Relaxed structures from a DFT study of Sc on Si's site in Si3N4 (P63/m)

They can include metastable forms and reference structures, such as a clean host or a free molecule. Learned potentials proposed many of the starting structures, and made any amorphous part.

A periodic cell (N48ScSi35, charge -1), relaxed in r2SCAN:
84
Lattice="3.8028 -6.5866 5.8122 -7.6055 0 5.8122 -3.8028 -6.5866 -5.8122" pbc="T T T"
N -2.785 -8.751 -2.178
N -2.406 -4.588 -2.178
N -6.273 -6.441 -2.131
Si -4.029 -3.95 -2.107
N -1.173 -11.047 -0.994
Si -3.571 -9.29 -0.726
N -5.155 -8.566 -0.714
N -8.99 -6.81 -0.743
N -1.458 -6.758 -0.738
Si -6.21 -5.448 -0.711
Si -1.583 -5.038 -0.728
N -1.373 -1.955 -0.738
N -4.792 -4.457 -0.644
Sc -0.339 -10.492 0.73
N -7.592 -8.779 0.709
N -2.726 -8.813 0.728
N 0.043 -8.534 0.737
Si -6 -8.111 0.732
Si -8.972 -7.729 0.726
Si -1.38 -7.673 0.731
N -6.196 -6.392 0.746
N -2.393 -4.578 0.74
N -3.792 -2.194 0.733
Si -2.203 -1.505 0.723
Si -3.99 -3.914 0.759
Si -2.487 -12.058 2.24
Si -5.425 -11.665 2.172
N -3.847 -10.995 2.165
Si -3.577 -9.29 2.182
N -5.159 -8.559 2.179
N -8.984 -6.806 2.196
N -1.473 -6.763 2.202
Si -6.207 -5.439 2.19
Si 1.401 -5.414 2.166
Si -9.16 -5.076 2.182
Si -1.577 -5.045 2.193
N -7.566 -4.389 2.216
N -4.801 -4.428 2.189
N 0.015 -4.377 2.187
Si -7.385 -2.677 2.181
Si 0.222 -2.66 2.18
N -1.367 -1.961 2.18
N -1.167 -11.065 2.449
N -6.232 -11.212 3.627
Si -7.828 -10.51 3.569
N -7.594 -8.788 3.63
N -2.787 -8.761 3.631
Si -6.001 -8.112 3.639
Si 1.571 -8.136 3.607
Si -1.383 -7.751 3.627
Si -8.978 -7.744 3.645
N -6.184 -6.385 3.641
N 1.316 -6.431 3.572
N -2.422 -4.599 3.639
Si -4.005 -3.913 3.622
N -6.575 -2.172 3.632
N -3.794 -2.213 3.612
Si -2.206 -1.547 3.647
Si -5.166 -1.164 3.627
N -0.016 -8.814 3.652
Si 1.32 -5.468 5.019
Si -5.36 -11.668 5.08
N -3.765 -10.979 5.051
Si -3.583 -9.267 5.082
N -5.152 -8.542 5.085
N -1.419 -6.803 5.085
Si -6.205 -5.407 5.074
Si -1.613 -5.08 5.088
N -7.592 -4.375 5.093
N -4.819 -4.38 5.053
N -0.041 -4.407 5.086
Si -7.389 -2.656 5.083
N -6.085 -11.263 6.537
N -2.771 -8.777 6.538
Si -5.977 -8.038 6.533
Si -1.378 -7.752 6.535
N 1.407 -6.366 6.534
N -6.097 -6.313 6.519
N -2.452 -4.637 6.528
Si -4.014 -3.903 6.5
N -6.583 -2.155 6.537
N -4.816 -4.388 7.926
N -5.152 -8.543 7.985
N -1.411 -6.802 7.984

A periodic cell (N48ScSi35, charge +1), relaxed in r2SCAN:
84
Lattice="3.8028 -6.5866 5.8122 -7.6055 0 5.8122 -3.8028 -6.5866 -5.8122" pbc="T T T"
N -2.784 -8.756 -2.177
N -2.405 -4.59 -2.177
N -6.276 -6.441 -2.131
Si -4.028 -3.966 -2.104
N -1.179 -11.044 -0.988
Si -3.575 -9.288 -0.726
N -5.156 -8.565 -0.713
N -8.984 -6.811 -0.743
N -1.456 -6.758 -0.736
Si -6.205 -5.452 -0.709
Si -1.586 -5.036 -0.725
N -1.377 -1.959 -0.741
N -4.794 -4.457 -0.644
Sc -0.342 -10.499 0.732
N -7.591 -8.779 0.717
N -2.724 -8.82 0.731
N 0.044 -8.519 0.729
Si -5.997 -8.108 0.733
Si -8.975 -7.73 0.726
Si -1.406 -7.661 0.732
N -6.202 -6.391 0.748
N -2.391 -4.578 0.741
N -3.792 -2.197 0.715
Si -2.196 -1.505 0.721
Si -3.99 -3.924 0.76
Si -2.495 -12.064 2.239
Si -5.431 -11.67 2.172
N -3.85 -10.994 2.172
Si -3.582 -9.287 2.185
N -5.163 -8.559 2.182
N -8.98 -6.809 2.197
N -1.465 -6.761 2.2
Si -6.2 -5.441 2.191
Si 1.407 -5.411 2.168
Si -9.16 -5.08 2.186
Si -1.581 -5.04 2.194
N -7.565 -4.388 2.221
N -4.802 -4.425 2.189
N 0.017 -4.375 2.183
Si -7.38 -2.671 2.182
Si 0.221 -2.653 2.177
N -1.368 -1.962 2.178
N -1.166 -11.075 2.447
N -6.233 -11.214 3.63
Si -7.826 -10.519 3.569
N -2.787 -8.764 3.631
N -0.019 -8.819 3.62
Si -5.993 -8.105 3.641
Si 1.582 -8.132 3.606
Si -8.988 -7.742 3.647
Si -1.395 -7.745 3.626
N -6.188 -6.383 3.643
N 1.318 -6.43 3.573
N -2.42 -4.6 3.638
Si -4.003 -3.919 3.621
N -6.576 -2.169 3.63
N -3.793 -2.213 3.603
Si -2.2 -1.547 3.646
Si -5.169 -1.162 3.624
N -7.595 -8.787 3.659
Si 1.313 -5.473 5.023
Si -5.362 -11.673 5.077
N -3.766 -10.978 5.052
Si -3.58 -9.261 5.083
N -5.154 -8.547 5.086
N -1.41 -6.804 5.082
Si -6.197 -5.404 5.072
Si -1.618 -5.083 5.086
N -7.591 -4.373 5.091
N -4.818 -4.374 5.054
N -0.043 -4.408 5.087
Si -7.388 -2.646 5.082
N -6.084 -11.267 6.539
N -2.771 -8.777 6.537
Si -5.952 -8.024 6.533
Si -1.382 -7.749 6.532
N 1.404 -6.366 6.535
N -6.095 -6.309 6.52
N -2.451 -4.638 6.528
Si -4.012 -3.907 6.501
N -6.583 -2.153 6.536
N -4.815 -4.383 7.928
N -5.156 -8.551 7.982
N -1.402 -6.803 7.982

A periodic cell (N48ScSi35, atomic moments summing to 0.7 μB), relaxed in r2SCAN:
84
Lattice="3.8028 -6.5866 5.8122 -7.6055 0 5.8122 -3.8028 -6.5866 -5.8122" pbc="T T T"
N -2.785 -8.754 -2.174
N -2.399 -4.596 -2.179
N -6.268 -6.444 -2.13
Si -4.026 -3.979 -2.121
N -1.17 -11.057 -0.981
Si -3.579 -9.297 -0.729
N -5.156 -8.569 -0.71
N -8.984 -6.815 -0.741
N -1.447 -6.755 -0.732
Si -6.204 -5.452 -0.712
Si -1.571 -5.025 -0.728
N -4.784 -4.454 -0.654
N -1.374 -1.96 -0.746
Sc -0.331 -10.536 0.729
N -7.588 -8.78 0.74
N -2.724 -8.822 0.732
N 0.054 -8.504 0.734
Si -5.996 -8.108 0.736
Si -8.969 -7.73 0.728
Si -1.434 -7.647 0.733
N -6.185 -6.392 0.746
N -2.388 -4.584 0.739
N -3.787 -2.198 0.695
Si -2.196 -1.507 0.719
Si -3.985 -3.92 0.754
Si -2.49 -12.068 2.241
Si -5.422 -11.672 2.173
N -3.845 -11.001 2.167
Si -3.583 -9.302 2.188
N -5.161 -8.563 2.187
N -8.973 -6.813 2.205
N -1.461 -6.758 2.197
Si -6.197 -5.437 2.187
Si 1.406 -5.4 2.172
Si -9.148 -5.081 2.179
Si -1.57 -5.03 2.195
N -7.559 -4.395 2.217
N -4.792 -4.426 2.186
N 0.021 -4.371 2.186
Si -7.368 -2.688 2.181
Si 0.222 -2.655 2.177
N -1.367 -1.962 2.179
N -1.161 -11.082 2.433
N -6.226 -11.216 3.631
Si -7.822 -10.533 3.582
N -2.786 -8.765 3.631
N -0.013 -8.82 3.558
Si -5.984 -8.099 3.645
Si 1.591 -8.126 3.601
Si -8.991 -7.742 3.649
Si -1.397 -7.745 3.624
N -6.176 -6.38 3.643
N 1.321 -6.431 3.568
N -2.419 -4.606 3.638
Si -3.998 -3.913 3.621
N -6.573 -2.168 3.63
N -3.79 -2.215 3.608
Si -2.204 -1.547 3.648
Si -5.161 -1.164 3.626
N -7.589 -8.791 3.719
Si 1.315 -5.474 5.021
Si -5.353 -11.676 5.084
N -3.761 -10.987 5.053
Si -3.57 -9.283 5.086
N -5.142 -8.543 5.09
N -1.409 -6.809 5.078
Si -6.196 -5.393 5.07
Si -1.611 -5.082 5.088
N -7.584 -4.37 5.093
N -4.809 -4.375 5.054
N -0.039 -4.411 5.088
Si -7.382 -2.653 5.082
N -6.079 -11.268 6.54
N -2.767 -8.776 6.537
Si -5.911 -7.997 6.534
Si -1.374 -7.752 6.532
N 1.412 -6.371 6.532
N -6.089 -6.297 6.521
N -2.448 -4.644 6.528
Si -4.004 -3.905 6.504
N -6.581 -2.15 6.537
N -4.806 -4.381 7.934
N -5.144 -8.547 7.979
N -1.404 -6.807 7.981

A periodic cell (N48ScSi35, charge -2, atomic moments summing to 0.5 μB), relaxed in r2SCAN:
84
Lattice="3.8028 -6.5866 5.8122 -7.6055 0 5.8122 -3.8028 -6.5866 -5.8122" pbc="T T T"
N -2.785 -8.742 -2.18
N -6.287 -6.426 -2.174
N -2.382 -4.579 -2.162
Si -3.997 -3.943 -2.065
N -1.144 -11.043 -1.09
Si -3.57 -9.292 -0.726
N -5.151 -8.547 -0.721
N -9.004 -6.803 -0.746
N -1.458 -6.756 -0.741
Si -6.219 -5.451 -0.746
Si -1.569 -5.038 -0.722
N -1.373 -1.995 -0.737
N -4.789 -4.478 -0.623
Sc -0.51 -10.493 0.727
N -7.59 -8.771 0.696
N -2.72 -8.803 0.726
N 0.034 -8.525 0.738
Si -5.998 -8.099 0.724
Si -8.975 -7.722 0.723
Si -1.375 -7.666 0.733
N -6.212 -6.385 0.737
N -2.386 -4.588 0.75
N -3.812 -2.235 0.745
Si -2.216 -1.57 0.725
Si -3.996 -3.947 0.775
Si -2.435 -12.007 2.139
Si -5.407 -11.666 2.166
N -3.845 -10.989 2.161
Si -3.573 -9.295 2.176
N -5.15 -8.54 2.173
N -8.992 -6.796 2.191
N -1.476 -6.763 2.21
Si -6.228 -5.438 2.186
Si 1.424 -5.42 2.198
Si -9.194 -5.06 2.163
Si -1.563 -5.047 2.202
N -7.584 -4.387 2.21
N -4.808 -4.445 2.203
N 0.029 -4.385 2.189
Si -7.394 -2.676 2.183
Si 0.227 -2.669 2.184
N -1.371 -2.001 2.185
N -1.129 -11.08 2.539
Si -7.795 -10.495 3.526
N -6.211 -11.2 3.61
N -7.584 -8.77 3.602
N -2.788 -8.761 3.632
Si -5.995 -8.103 3.636
Si 1.575 -8.111 3.623
Si -1.379 -7.755 3.633
Si -8.976 -7.739 3.64
N -6.188 -6.379 3.644
N 1.329 -6.414 3.614
N -2.423 -4.605 3.64
Si -4.002 -3.914 3.622
N -6.572 -2.179 3.632
N -3.794 -2.213 3.612
Si -2.208 -1.523 3.636
Si -5.164 -1.16 3.624
N -0.007 -8.804 3.681
N -4.813 -4.381 5.049
Si -5.387 -11.653 5.092
N -3.778 -10.979 5.057
Si -3.589 -9.271 5.08
N -5.153 -8.535 5.086
N -1.429 -6.809 5.091
Si -6.193 -5.414 5.088
Si 1.37 -5.415 5.115
Si -1.601 -5.083 5.086
N -7.577 -4.383 5.105
N -0.045 -4.4 5.076
Si -7.384 -2.665 5.084
N -6.144 -11.253 6.533
N -2.779 -8.781 6.538
Si -5.99 -8.047 6.541
Si -1.378 -7.764 6.537
N 1.386 -6.459 6.531
N -6.079 -6.315 6.534
N -2.443 -4.633 6.521
Si -4.002 -3.897 6.486
N -6.58 -2.157 6.538
N -4.807 -4.376 7.897
N -5.156 -8.536 7.994
N -1.423 -6.807 7.979

A periodic cell (N48ScSi35, charge -3), relaxed in r2SCAN:
84
Lattice="3.8028 -6.5866 5.8122 -7.6055 0 5.8122 -3.8028 -6.5866 -5.8122" pbc="T T T"
N -2.793 -8.731 -2.184
N -6.28 -6.415 -2.225
N -2.375 -4.595 -2.154
Si -3.984 -3.939 -2.053
N -1.137 -11.004 -1.115
Si -6.222 -5.466 -0.8
Si -3.588 -9.285 -0.731
N -5.164 -8.532 -0.732
N -9.005 -6.812 -0.75
N -1.444 -6.77 -0.741
Si -1.56 -5.056 -0.718
N -1.375 -2.031 -0.725
N -4.776 -4.527 -0.627
Sc -0.506 -10.531 0.727
N -7.59 -8.78 0.687
N -2.745 -8.778 0.722
N 0.031 -8.546 0.736
Si -6.003 -8.093 0.715
Si -8.973 -7.731 0.72
Si -1.375 -7.683 0.735
N -6.236 -6.384 0.722
Si -2.265 -1.656 0.725
N -2.382 -4.624 0.756
Si -4.011 -4.026 0.781
N -3.847 -2.335 0.756
Si -2.396 -11.934 1.928
Si -5.393 -11.68 2.163
N -3.859 -10.973 2.163
Si -3.583 -9.292 2.174
N -5.153 -8.52 2.171
N -8.988 -6.802 2.189
N -1.459 -6.778 2.214
Si -6.244 -5.453 2.183
Si 1.442 -5.428 2.246
Si -9.195 -5.067 2.167
Si -1.548 -5.062 2.21
N -4.805 -4.5 2.217
N -7.59 -4.39 2.213
N 0.038 -4.395 2.191
Si -7.399 -2.676 2.184
Si 0.222 -2.681 2.185
N -1.38 -2.036 2.177
N -1.123 -11.048 2.561
Si -7.781 -10.49 3.514
N -6.206 -11.207 3.603
N -7.578 -8.766 3.581
N -2.793 -8.759 3.632
Si -5.996 -8.1 3.636
Si 1.582 -8.078 3.65
Si -1.375 -7.763 3.643
Si -8.974 -7.747 3.636
N -2.423 -4.626 3.638
Si -3.997 -3.929 3.62
N -6.574 -2.191 3.638
N -3.797 -2.226 3.606
Si -2.214 -1.497 3.613
Si -5.165 -1.169 3.62
N 0.006 -8.797 3.712
N -6.204 -6.382 3.654
N 1.371 -6.395 3.658
N -4.808 -4.395 5.048
Si -5.381 -11.66 5.083
N -3.779 -10.98 5.054
Si -3.587 -9.273 5.083
N -5.156 -8.536 5.089
N -1.451 -6.822 5.094
Si -6.189 -5.425 5.105
Si -1.588 -5.095 5.085
N -7.572 -4.395 5.116
N -0.057 -4.383 5.065
Si -7.385 -2.678 5.09
Si 1.412 -5.34 5.316
N -6.139 -11.277 6.53
N -2.782 -8.788 6.542
Si -1.347 -7.783 6.538
N 1.149 -6.623 6.524
N -2.441 -4.645 6.519
Si -3.994 -3.908 6.482
N -6.578 -2.165 6.541
Si -5.997 -8.053 6.552
N -6.079 -6.322 6.555
N -4.798 -4.374 7.889
N -5.162 -8.541 8.006
N -1.448 -6.825 7.98

A periodic cell (N48ScSi35, charge -3), relaxed in r2SCAN:
84
Lattice="3.8028 -6.5866 5.8122 -7.6055 0 5.8122 -3.8028 -6.5866 -5.8122" pbc="T T T"
N -6.333 -6.398 -2.171
N -2.381 -4.568 -2.174
N -2.835 -8.724 -2.101
Si -1.43 -7.75 -2.123
Si -4.019 -3.959 -2.132
N -1.102 -11.15 -0.983
N -5.213 -8.49 -0.88
N -1.362 -1.921 -0.755
N -8.978 -6.806 -0.729
N -1.413 -6.713 -0.721
Si -6.214 -5.473 -0.709
Si -1.563 -5.008 -0.724
N -4.785 -4.468 -0.666
Si -3.706 -9.248 -0.458
Sc -0.397 -10.325 0.711
N -2.343 -8.933 0.703
N -7.517 -8.78 0.723
Si -5.803 -8.214 0.739
Si -8.9 -7.741 0.746
Si -1.242 -7.633 0.736
N -6.134 -6.428 0.746
N -2.388 -4.553 0.739
Si -3.995 -3.913 0.744
N -3.792 -2.193 0.703
Si -2.21 -1.484 0.689
N 0.21 -8.414 0.81
Si -3.717 -9.244 1.911
N -1.374 -1.93 2.123
Si -2.487 -12.016 2.211
Si -5.403 -11.659 2.169
N -3.844 -10.989 2.155
N -8.964 -6.81 2.217
N -1.45 -6.726 2.198
Si -6.196 -5.471 2.184
Si 1.41 -5.358 2.183
Si -9.165 -5.075 2.171
Si -1.567 -5.017 2.197
N -7.555 -4.402 2.208
N -4.798 -4.428 2.184
N 0.018 -4.336 2.188
Si -7.342 -2.694 2.178
Si 0.225 -2.608 2.24
N -1.08 -11.148 2.407
N -5.235 -8.495 2.36
N -2.804 -8.778 3.536
N -6.215 -11.206 3.628
Si -7.813 -10.507 3.598
N -0.012 -8.816 3.632
Si 1.575 -8.114 3.592
Si -1.422 -7.773 3.59
N 1.301 -6.415 3.554
N -2.428 -4.592 3.636
Si -3.999 -3.888 3.612
N -6.552 -2.179 3.645
N -3.811 -2.192 3.55
Si -2.244 -1.487 3.553
Si -5.168 -1.146 3.627
N -6.209 -6.335 3.691
N -7.632 -8.782 3.755
Si -6.052 -8.061 3.755
Si -3.555 -9.266 5.007
Si 1.312 -5.453 5.016
Si -5.365 -11.654 5.1
N -3.761 -10.982 5.07
N -5.092 -8.483 5.126
N -1.442 -6.816 5.061
Si -6.191 -5.34 5.09
Si -1.601 -5.085 5.081
N -0.043 -4.411 5.072
N -7.584 -4.325 5.121
N -4.806 -4.325 5.052
Si -7.373 -2.613 5.109
N -6.11 -11.234 6.544
N -2.747 -8.806 6.514
Si -1.381 -7.751 6.516
N 1.359 -6.364 6.52
N -6.014 -6.229 6.532
N -2.459 -4.668 6.524
Si -3.989 -3.878 6.51
Si -5.836 -7.948 6.572
N -6.554 -2.131 6.566
N -4.804 -4.338 7.946
N -5.065 -8.486 8.018
N -1.44 -6.805 7.973

A periodic cell (N96ScSi71, charge -1), relaxed in r2SCAN:
168
Lattice="0 13.1731 0 11.4083 6.5866 0 -3.8028 6.5866 -11.6244" pbc="T T T"
N -2.303 8.497 -10.899
N 1.022 10.984 -10.898
N 3.806 10.99 -10.894
Si -2.179 11.734 -10.902
Si 5.396 11.682 -10.897
Si 2.413 12.013 -10.9
N 5.208 13.408 -10.899
N -2.299 13.464 -10.904
N 1.331 15.124 -10.904
Si -0.227 15.87 -10.908
Sc 7.259 15.864 -10.896
N 4.87 17.535 -10.897
N -2.789 17.614 -10.898
N 0.005 17.579 -10.901
N 7.645 17.818 -10.894
Si 1.597 18.247 -10.894
Si -1.375 18.627 -10.898
Si 6.218 18.672 -10.894
N 1.411 19.97 -10.889
N 5.192 21.763 -10.891
Si 3.602 22.445 -10.886
Si 2.171 14.682 -9.455
N 3.745 15.358 -9.451
N -1.383 6.37 -9.424
Si -1.571 8.099 -9.442
N 0.023 8.786 -9.407
N 2.8 8.751 -9.441
Si 0.209 10.499 -9.441
N -1.356 11.232 -9.449
N 6.225 11.225 -9.436
N 2.375 12.959 -9.447
Si 5.114 14.303 -9.381
Si -2.412 14.364 -9.448
N -1.027 15.399 -9.444
Si 4.022 17.063 -9.442
N 2.44 17.794 -9.447
N 6.137 19.589 -9.422
Si 1.39 20.917 -9.435
Si 6.013 21.307 -9.431
N 7.605 21.98 -9.44
Si 7.813 23.698 -9.444
N 6.431 15.302 -9.174
Si -1.374 5.431 -7.98
N -2.422 8.56 -7.977
Si 3.587 9.251 -7.985
N 1.019 10.996 -7.987
N 3.787 10.959 -7.99
Si 5.373 11.633 -7.974
Si -2.222 11.653 -8.008
Si 2.418 12.013 -7.991
N -2.403 13.385 -8.013
N 1.361 15.135 -7.995
Si -0.208 15.863 -8.002
N 0.013 17.572 -7.982
N 4.807 17.592 -7.987
N 7.594 17.556 -7.97
Si 1.605 18.242 -7.991
Si 6.214 18.605 -7.992
N 1.422 19.964 -7.985
N 5.183 21.755 -7.976
N 8.621 24.181 -7.984
N 5.114 13.329 -7.94
Si 7.375 15.824 -7.913
Si 2.216 14.69 -6.551
N -1.025 15.35 -6.569
Si 8.984 20.913 -6.558
N -1.405 6.383 -6.528
Si 1.378 7.738 -6.534
Si -1.593 8.108 -6.53
N 0.001 8.781 -6.524
N 2.784 8.751 -6.534
Si 0.203 10.499 -6.543
Si 7.815 10.501 -6.534
N -1.381 11.204 -6.549
N 6.227 11.196 -6.527
N 2.382 12.965 -6.542
Si 5.181 14.316 -6.516
N 6.593 15.319 -6.45
N 3.806 15.367 -6.545
Si 4.013 17.083 -6.537
N 2.429 17.787 -6.533
N 6.189 19.554 -6.534
Si 6.016 21.279 -6.533
N 7.606 21.958 -6.538
N -0.001 4.387 -5.094
Si 1.59 5.063 -5.082
Si -1.381 5.431 -5.08
N 1.408 6.789 -5.081
N 5.177 8.556 -5.083
Si 3.591 9.257 -5.088
N 1.013 10.998 -5.091
N 3.796 10.973 -5.092
N 8.621 11.003 -5.082
Si 5.388 11.648 -5.075
Si 2.416 12.018 -5.091
N 5.2 13.368 -5.061
N 1.384 15.147 -5.106
N 8.991 15.147 -5.067
Si -0.204 15.841 -5.131
N 4.817 17.582 -5.084
N 7.601 17.558 -5.068
Si 9.191 18.237 -5.097
Si 6.219 18.6 -5.085
N 9.001 19.958 -5.114
Si 7.402 15.838 -5.037
N -1.015 15.325 -3.718
Si 8.983 20.905 -3.658
N 2.426 4.619 -3.629
N 6.184 6.378 -3.636
Si 1.38 7.739 -3.63
Si 6.013 8.102 -3.632
N 0.005 8.784 -3.628
N 2.779 8.765 -3.639
N 7.604 8.781 -3.637
Si 0.209 10.501 -3.637
Si 7.814 10.497 -3.63
N 6.228 11.196 -3.628
N 2.394 12.969 -3.644
N 9.997 12.967 -3.627
Si 5.181 14.323 -3.618
Si 2.209 14.695 -3.643
Si 9.825 14.693 -3.623
N 6.59 15.332 -3.599
N 3.804 15.366 -3.642
Si 4.009 17.083 -3.632
N 10.03 17.784 -3.644
Si -0.231 2.653 -2.256
N -0.008 4.384 -2.195
Si 1.583 5.067 -2.172
Si 6.22 5.427 -2.184
N 1.405 6.8 -2.173
N 5.16 8.546 -2.189
Si 3.592 9.277 -2.196
N 1.016 11.007 -2.187
N 3.814 10.985 -2.198
N 8.61 11.007 -2.182
Si 5.406 11.655 -2.171
Si 2.427 12.018 -2.192
Si 10.019 12.018 -2.171
N 5.222 13.376 -2.167
N 1.379 15.146 -2.195
N 8.989 15.169 -2.18
Si 7.392 15.837 -2.158
N 7.589 17.545 -2.171
N 4.821 17.583 -2.186
Si 9.175 18.22 -2.197
N 8.914 19.916 -2.235
N 10.233 8.717 -0.995
Si 8.917 7.716 -0.793
N 3.827 15.373 -0.76
Si 4.013 3.912 -0.732
N 2.447 4.645 -0.73
N 6.177 6.372 -0.729
Si 1.392 7.778 -0.735
Si 5.973 8.095 -0.728
N 0.001 8.807 -0.727
N 2.776 8.813 -0.749
N 7.547 8.771 -0.729
Si 0.207 10.524 -0.727
Si 7.824 10.476 -0.727
N 6.242 11.207 -0.716
N 2.419 12.957 -0.748
N 9.941 13.003 -0.741
Si 5.193 14.33 -0.719
Si 2.232 14.685 -0.73
Si 9.817 14.721 -0.726
N 6.603 15.337 -0.705
N 10.027 17.812 -0.734

A periodic cell (N96ScSi71, atomic moments summing to 0.7 μB), relaxed in r2SCAN:
168
Lattice="0 13.1731 0 11.4083 6.5866 0 -3.8028 6.5866 -11.6244" pbc="T T T"
N -2.3 8.503 -10.899
N 1.025 10.986 -10.901
N 3.804 10.989 -10.9
Si 5.393 11.679 -10.902
Si -2.122 11.774 -10.901
Si 2.416 12.017 -10.903
N 5.201 13.403 -10.902
N -2.295 13.48 -10.907
N 1.331 15.124 -10.907
Sc 7.257 15.828 -10.899
Si -0.223 15.875 -10.907
N 4.87 17.532 -10.898
N -2.791 17.618 -10.901
N 0.006 17.582 -10.9
N 7.651 17.841 -10.895
Si 1.596 18.25 -10.895
Si -1.374 18.627 -10.899
Si 6.165 18.7 -10.895
N 1.411 19.973 -10.892
N 5.189 21.765 -10.893
Si 3.596 22.447 -10.891
N -1.351 11.236 -9.455
Si 2.167 14.681 -9.457
N 3.743 15.357 -9.454
N -1.384 6.371 -9.425
Si -1.567 8.096 -9.442
N 0.024 8.787 -9.41
N 2.798 8.753 -9.445
Si 0.222 10.494 -9.445
N 6.222 11.223 -9.441
N 2.374 12.96 -9.45
Si 5.103 14.293 -9.385
Si -2.409 14.379 -9.445
N -1.026 15.406 -9.444
Si 4.011 17.058 -9.439
N 2.439 17.797 -9.448
N 6.137 19.595 -9.427
Si 1.392 20.916 -9.437
Si 6.013 21.324 -9.435
N 7.606 21.985 -9.444
Si 7.812 23.706 -9.446
N 6.428 15.291 -9.187
N 7.593 17.557 -8.053
Si -1.375 5.432 -7.98
N -2.422 8.56 -7.98
Si 3.584 9.253 -7.988
N 1.016 10.998 -7.99
N 3.786 10.96 -7.994
N 8.621 11.011 -7.987
Si 5.373 11.632 -7.977
Si -2.21 11.666 -8.015
Si 2.418 12.015 -7.993
N -2.408 13.389 -8.017
N 1.361 15.136 -7.996
Si -0.205 15.866 -8
N 0.012 17.575 -7.974
N 4.804 17.59 -7.988
Si 1.604 18.245 -7.99
Si 6.197 18.61 -7.996
N 1.422 19.965 -7.986
N 5.181 21.754 -7.98
N 5.111 13.328 -7.941
Si 7.373 15.806 -7.924
N -1.388 11.203 -6.56
Si 2.216 14.69 -6.552
N -1.024 15.353 -6.568
Si 8.985 20.918 -6.558
N -1.403 6.382 -6.526
Si 1.378 7.741 -6.535
Si -1.591 8.107 -6.531
N 0 8.782 -6.528
N 2.782 8.753 -6.538
Si 0.202 10.499 -6.545
Si 7.815 10.504 -6.537
N 6.226 11.194 -6.531
N 2.382 12.965 -6.544
Si 5.178 14.316 -6.519
N 6.591 15.326 -6.46
N 3.806 15.368 -6.547
Si 4.007 17.081 -6.535
N 2.426 17.79 -6.53
N 6.193 19.553 -6.543
Si 6.016 21.283 -6.536
N 7.606 21.959 -6.543
N -0.002 4.388 -5.065
Si 1.59 5.069 -5.08
Si -1.384 5.431 -5.079
N 1.407 6.792 -5.082
N 5.176 8.555 -5.088
Si 3.591 9.259 -5.092
N 1.01 11.003 -5.095
N 3.796 10.974 -5.094
N 8.62 11.005 -5.083
Si 5.388 11.649 -5.079
Si 2.416 12.019 -5.093
N 5.203 13.37 -5.065
N 1.383 15.149 -5.106
N 8.99 15.143 -5.07
Si -0.204 15.84 -5.127
N 4.812 17.586 -5.084
N 7.599 17.56 -5.101
Si 9.192 18.24 -5.102
Si 6.215 18.602 -5.089
N 9.004 19.96 -5.115
Si 7.403 15.837 -5.044
N -1.015 15.332 -3.71
Si 8.98 20.909 -3.661
N 2.421 4.619 -3.623
N 6.186 6.378 -3.641
Si 1.381 7.747 -3.635
Si 6.012 8.103 -3.636
N 0.004 8.786 -3.628
N 2.78 8.768 -3.642
N 7.603 8.783 -3.639
Si 0.208 10.504 -3.641
Si 7.81 10.498 -3.635
N 6.228 11.198 -3.63
N 2.394 12.971 -3.646
N 10.001 12.965 -3.623
Si 5.181 14.325 -3.622
Si 2.21 14.695 -3.646
Si 9.825 14.695 -3.624
N 6.588 15.338 -3.607
N 3.803 15.368 -3.642
Si 4.008 17.083 -3.631
N 10.027 17.784 -3.649
Si -0.23 2.635 -2.247
Si 1.596 5.081 -2.169
Si 6.22 5.429 -2.188
N 1.404 6.806 -2.173
N 5.159 8.546 -2.193
Si 3.593 9.28 -2.2
N 1.014 11.013 -2.191
N 3.814 10.987 -2.198
N 8.609 11.005 -2.182
Si 5.405 11.658 -2.174
Si 2.428 12.02 -2.194
Si 10.004 12.024 -2.17
N 5.224 13.378 -2.171
N 1.382 15.149 -2.194
N 8.987 15.168 -2.181
Si 7.39 15.838 -2.164
N 7.588 17.546 -2.184
N 4.819 17.586 -2.186
Si 9.174 18.221 -2.202
N 8.913 19.918 -2.241
N -0.008 4.386 -2.118
N 10.23 8.707 -0.987
Si 8.907 7.706 -0.794
N 3.827 15.373 -0.761
Si 4.024 3.908 -0.732
N 2.451 4.651 -0.726
N 6.178 6.374 -0.733
Si 1.395 7.794 -0.742
Si 5.969 8.095 -0.731
N 0.001 8.812 -0.729
N 2.779 8.82 -0.749
N 7.546 8.77 -0.729
Si 0.206 10.533 -0.731
Si 7.814 10.471 -0.733
N 6.242 11.21 -0.717
N 2.418 12.958 -0.748
N 9.942 13.008 -0.738
Si 5.194 14.329 -0.722
Si 2.236 14.682 -0.732
Si 9.817 14.737 -0.728
N 6.6 15.34 -0.711
N 10.024 17.81 -0.74
